Relaxed structures: FeN4

Biaxial strain was applied to FeN4 in the (001) plane. Positive strain is tensile. The atoms and the rest of the lattice relaxed, so that the only stress is the imposed one.

FeN4 (P-1), spin-polarized, relaxed in mBEEF (VASP):
{"group": "P-1", "cell": {"a": 2.979, "b": 3.756, "c": 3.792, "alpha": 102.42, "beta": 95.58, "gamma": 111.41}, "sites": [["Fe", "1a", 0, 0, 0], ["N", "2i", 0.3704, 0.4961, 0.3482], ["N", "2i", 0.4415, 0.8662, 0.3118]]}

FeN4 (P-1), spin-polarized, relaxed in vdW-DF (SIESTA):
{"group": "P-1", "cell": {"a": 3.015, "b": 3.828, "c": 3.841, "alpha": 102.81, "beta": 95.44, "gamma": 111.04}, "sites": [["Fe", "1a", 0, 0, 0], ["N", "2i", 0.3584, 0.4919, 0.3466], ["N", "2i", 0.4397, 0.8632, 0.3055]]}

FeN4 (P-1), -1% biaxial strain in the (001) plane, spin-polarized, relaxed in r2SCAN (our DFT code):
{"group": "P-1", "cell": {"a": 2.93, "b": 3.709, "c": 3.781, "alpha": 102.42, "beta": 95.09, "gamma": 111.56}, "sites": [["Fe", "1a", 0, 0, 0], ["N", "2i", 0.3691, 0.4944, 0.3473], ["N", "2i", 0.441, 0.8663, 0.3108]]}

FeN4 (P-1), -1% biaxial strain in the (001) plane, spin-polarized, relaxed in PBEsol (our DFT code):
{"group": "P-1", "cell": {"a": 2.884, "b": 3.686, "c": 3.753, "alpha": 102.79, "beta": 94.86, "gamma": 111.1}, "sites": [["Fe", "1a", 0, 0, 0], ["N", "2i", 0.3592, 0.4919, 0.3465], ["N", "2i", 0.4378, 0.8651, 0.3087]]}

FeN4 (P-1), -2% biaxial strain in the (001) plane, spin-polarized, relaxed in r2SCAN (our DFT code):
{"group": "P-1", "cell": {"a": 2.9, "b": 3.672, "c": 3.799, "alpha": 102.3, "beta": 95.0, "gamma": 111.56}, "sites": [["Fe", "1a", 0, 0, 0], ["N", "2i", 0.3701, 0.494, 0.3471], ["N", "2i", 0.4413, 0.8672, 0.3116]]}

FeN4 (P-1), -2% biaxial strain in the (001) plane, spin-polarized, relaxed in PBEsol (our DFT code):
{"group": "P-1", "cell": {"a": 2.855, "b": 3.649, "c": 3.774, "alpha": 102.66, "beta": 94.79, "gamma": 111.1}, "sites": [["Fe", "1a", 0, 0, 0], ["N", "2i", 0.36, 0.4914, 0.3465], ["N", "2i", 0.4381, 0.866, 0.3096]]}

FeN4 (P-1), -3% biaxial strain in the (001) plane, spin-polarized, relaxed in r2SCAN (our DFT code):
{"group": "P-1", "cell": {"a": 2.871, "b": 3.634, "c": 3.818, "alpha": 102.18, "beta": 94.93, "gamma": 111.56}, "sites": [["Fe", "1a", 0, 0, 0], ["N", "2i", 0.3713, 0.4935, 0.3469], ["N", "2i", 0.4417, 0.8682, 0.3124]]}

FeN4 (P-1), -3% biaxial strain in the (001) plane, spin-polarized, relaxed in PBEsol (our DFT code):
{"group": "P-1", "cell": {"a": 2.826, "b": 3.612, "c": 3.799, "alpha": 102.53, "beta": 94.77, "gamma": 111.1}, "sites": [["Fe", "1a", 0, 0, 0], ["N", "2i", 0.3613, 0.4909, 0.3463], ["N", "2i", 0.4384, 0.8669, 0.3108]]}

FeN4 (P-1), -3% biaxial strain in the (001) plane, spin-polarized, relaxed in mBEEF (VASP):
{"group": "P-1", "cell": {"a": 2.89, "b": 3.644, "c": 3.837, "alpha": 102.08, "beta": 95.27, "gamma": 111.4}, "sites": [["Fe", "1a", 0, 0, 0], ["N", "2i", 0.373, 0.4945, 0.3475], ["N", "2i", 0.4427, 0.8691, 0.3137]]}

FeN4 (P-1), -3% biaxial strain in the (001) plane, spin-polarized, relaxed in vdW-DF (SIESTA):
{"group": "P-1", "cell": {"a": 2.926, "b": 3.713, "c": 3.896, "alpha": 102.37, "beta": 95.2, "gamma": 111.06}, "sites": [["Fe", "1a", 0, 0, 0], ["N", "2i", 0.3609, 0.4907, 0.3463], ["N", "2i", 0.4412, 0.866, 0.308]]}

FeN4 (P-1), -3% biaxial strain in the (001) plane, other dimensions held, spin-polarized, relaxed in r2SCAN (our DFT code):
{"group": "P-1", "cell": {"a": 2.871, "b": 3.634, "c": 3.757, "alpha": 102.19, "beta": 95.06, "gamma": 111.56}, "sites": [["Fe", "1a", 0, 0, 0], ["N", "2i", 0.3679, 0.4931, 0.346], ["N", "2i", 0.4415, 0.868, 0.3102]]}

FeN4 (P-1), -3% biaxial strain in the (001) plane, other dimensions held, spin-polarized, relaxed in PBEsol (our DFT code):
{"group": "P-1", "cell": {"a": 2.826, "b": 3.612, "c": 3.724, "alpha": 102.55, "beta": 94.82, "gamma": 111.1}, "sites": [["Fe", "1a", 0, 0, 0], ["N", "2i", 0.3575, 0.4906, 0.3456], ["N", "2i", 0.4387, 0.8668, 0.3081]]}
